Relaxed structures: NbWCN

The amount of Mo in NbWCN was varied, by putting it in place of one W atom in cells of 32 and 16 atoms. In each cell the atoms and the lattice relaxed.

Mo substituting for W in NbWCN (Pmma), 12.5% Mo, relaxed in r2SCAN (VASP):
{"group": "Fmm2", "cell": {"a": 11.08, "b": 11.858, "c": 10.249}, "sites": [["C", "8d", 0.1249, 0, 0.0935], ["C", "8d", 0.1253, 0, 0.5927], ["C", "16e", 0.1248, 0.2499, 0.5941], ["Mo", "4a", 0, 0, 0.7541], ["N", "16e", 0.1251, 0.1248, 0.3437], ["N", "16e", 0.1256, 0.1266, 0.8445], ["Nb", "8c", 0, 0.1246, 0.5074], ["Nb", "8c", 0, 0.1254, 0.007], ["Nb", "16e", 0.2496, 0.1249, 0.68], ["W", "4a", 0, 0, 0.2539], ["W", "8b", 0.25, 0.25, 0.4334], ["W", "8c", 0, 0.2498, 0.2546], ["W", "8d", 0.2492, 0, 0.9326]]}

Mo substituting for W in NbWCN (Pmma), 12.5% Mo, relaxed in PBEsol (VASP):
{"group": "Fmm2", "cell": {"a": 10.955, "b": 11.806, "c": 10.217}, "sites": [["C", "8d", 0.1249, 0, 0.0936], ["C", "8d", 0.1252, 0, 0.5929], ["C", "16e", 0.1249, 0.25, 0.5941], ["Mo", "4a", 0, 0, 0.7543], ["N", "16e", 0.1252, 0.1248, 0.3437], ["N", "16e", 0.1254, 0.1263, 0.8443], ["Nb", "8c", 0, 0.1246, 0.5074], ["Nb", "8c", 0, 0.1253, 0.0069], ["Nb", "16e", 0.2496, 0.1249, 0.6801], ["W", "4a", 0, 0, 0.2543], ["W", "8b", 0.25, 0.25, 0.4331], ["W", "8c", 0, 0.2499, 0.2549], ["W", "8d", 0.2492, 0, 0.9323]]}

Mo substituting for W in NbWCN (Pmma), 25% Mo, relaxed in r2SCAN (VASP):
{"group": "Fmm2", "cell": {"a": 5.929, "b": 11.069, "c": 10.257}, "sites": [["C", "8c", 0, 0.1246, 0.4066], ["C", "8c", 0, 0.1253, 0.9054], ["Mo", "4a", 0, 0, 0.0665], ["N", "16e", 0.2469, 0.1256, 0.6569], ["Nb", "8b", 0.25, 0.25, 0.4928], ["Nb", "8d", 0.2486, 0, 0.8193], ["W", "4a", 0, 0, 0.5672], ["W", "8c", 0, 0.2493, 0.2453]]}

Mo substituting for W in NbWCN (Pmma), 25% Mo, relaxed in PBEsol (VASP):
{"group": "Fmm2", "cell": {"a": 5.902, "b": 10.945, "c": 10.221}, "sites": [["C", "8c", 0, 0.1246, 0.4066], ["C", "8c", 0, 0.1252, 0.9056], ["Mo", "4a", 0, 0, 0.0668], ["N", "16e", 0.2474, 0.1255, 0.6568], ["Nb", "8b", 0.25, 0.25, 0.4927], ["Nb", "8d", 0.2489, 0, 0.8194], ["W", "4a", 0, 0, 0.5677], ["W", "8c", 0, 0.2493, 0.2449]]}
